Ta4Ir5Bi5 (I-4)

This crystal was built from Ta4Ir5Sb5 (I-4) by replacing Sb by Bi.

We optimised the atoms and lattice with plane-wave HSE06 in VASP, keeping the symmetry. For comparison we relaxed it with r2SCAN (VASP) and the machine-learned potential MACE-MPA-0+D3(BJ).

Computing times, on virtual CPUs of a shared Intel Xeon server
Method | k-points | One run
HSE06 (VASP) | 3×3×3 | 32 min on 16 CPUs
r2SCAN (VASP) | 5×5×5 | 4.1 min on 4 CPUs
TASK (VASP) | 5×5×5 | 3.1 min on 4 CPUs
mBJ (VASP) | 5×5×5 | 26 min on 2 CPUs
revM11 (VASP) | 3×3×3 | 27 min on 16 CPUs
MACE-MPA-0+D3(BJ) | n/a | under 1 s on 1 CPU
One run is the wall time to compute the 14-atom cell from scratch, at fixed geometry with those k-points, plus any analysis of its bands, orbitals and charges, which differs between methods. Semilocal runs correct the energies, forces and stresses of HSE06 (VASP) for a coarse k-mesh, and a single run's time leaves them out.

Spin-orbit coupling is left out of the properties listed below, though the crystal holds Bi and Ir. The HSE06 k-mesh is coarse, which can put its gap about 0.05 eV off.

Property | HSE06 | r2SCAN | MACE-MPA-0+D3(BJ)
Band gap (eV) | 1.22 | 0.80 | n/a
Formation energy (eV/atom) | −0.356 | −0.246 | 0.119
Volume per atom (Å³) | 22.00 | 22.34 | 22.12
Bulk modulus (GPa) | n/a | n/a | 113
Harmonic-mean hole mass (m_e) | n/a | 0.64 | n/a

In HSE06 the gap is indirect. revM11 typically makes a semiconductor's gap 4.3 eV too wide. The hybrid revM11 in the program VASP disagrees on the band gap, giving 5.33 eV.

At 0 K, MACE-MPA-0+D3(BJ) finds no imaginary vibration at the zone centre.

The crystal is tetragonal (I-4). Its primitive cell in POSCAR format:
Ta4Ir5Bi5
1.0
-4.9349 4.9349 3.1618
4.9349 -4.9349 3.1618
4.9349 4.9349 -3.1618
Bi Ta Ir
5 4 5
Direct
0.75 0.25 0.5
0.3236 0.4621 0.3089
0.9854 0.6764 0.1385
0.1532 0.0146 0.6911
0.5379 0.8468 0.8615
0.8399 0.9411 0.2935
0.4536 0.1601 0.1012
0.6476 0.5464 0.7065
0.0589 0.3524 0.8988
0 0 0
0.6403 0.2482 0.8272
0.1869 0.3597 0.6079
0.421 0.8131 0.1728
0.7518 0.579 0.3921